Relaxed structures: Co2PtCu4

In Co2PtCu4, every Pt atom was replaced by Al or Ni. Each began in the structure of Co2PtCu4, and the atoms and the lattice relaxed within its symmetry.

Co2PtCu4 (P1), spin-polarized, relaxed in r2SCAN (VASP):
7
Lattice="3.4032 1.9596 2.1661 -3.3479 2.0005 2.0375 0.0637 -3.9708 2.1111" pbc="T T T"
Co -2.406 0.844 2.031
Pt 0.555 -2.563 2.105
Cu 0.028 0.007 2.136
Co 1.964 1.704 2.18
Cu -0.376 -1.435 4.235
Cu 1.511 0.259 4.188
Cu -0.879 1.149 4.163

AlCo2Cu4 (P1), spin-polarized, relaxed in PBEsol (VASP):
7
Lattice="3.3297 1.9599 2.0993 -3.271 1.9279 2.0337 0.0018 -3.8824 2.0611" pbc="T T T"
Co -2.38 0.815 1.979
Al 0.5 -2.501 2.064
Cu 0.012 0.012 2.08
Co 1.966 1.685 2.141
Cu -0.43 -1.398 4.141
Cu 1.454 0.287 4.125
Cu -0.921 1.118 4.106

Co2NiCu4 (P1), spin-polarized, relaxed in PBEsol (VASP):
7
Lattice="3.2976 1.9077 2.0471 -3.2699 1.903 2.0067 0.0099 -3.8252 2.0401" pbc="T T T"
Ni 0.5 -2.478 2.041
Cu 0.023 0.003 2.028
Co -2.384 0.806 1.986
Co 1.924 1.665 2.068
Cu -0.45 -1.392 4.056
Cu 1.441 0.273 4.069
Cu -0.929 1.075 4.054

Co2NiCu4 (P1), held on the lattice of Co2PtCu4, spin-polarized, relaxed in r2SCAN (VASP):
7
Lattice="3.4028 1.9612 2.1708 -3.3443 2.0039 2.0354 0.0669 -3.9726 2.1094" pbc="T T T"
Ni 0.547 -2.566 2.098
Cu 0.054 0.009 2.105
Co -2.422 0.854 2.063
Co 1.996 1.725 2.155
Cu -0.405 -1.439 4.186
Cu 1.534 0.27 4.238
Cu -0.887 1.123 4.196

Co2NiCu4 (P1), held on the lattice of Co2PtCu4, spin-polarized, relaxed in PBEsol (VASP):
7
Lattice="3.3816 1.9511 2.0887 -3.3525 1.94 2.0521 0.005 -3.9109 2.0888" pbc="T T T"
Co -2.455 0.82 2.026
Ni 0.512 -2.538 2.089
Cu 0.023 0.001 2.071
Co 1.979 1.706 2.115
Cu -0.467 -1.43 4.148
Cu -0.956 1.094 4.147
Cu 1.477 0.279 4.159
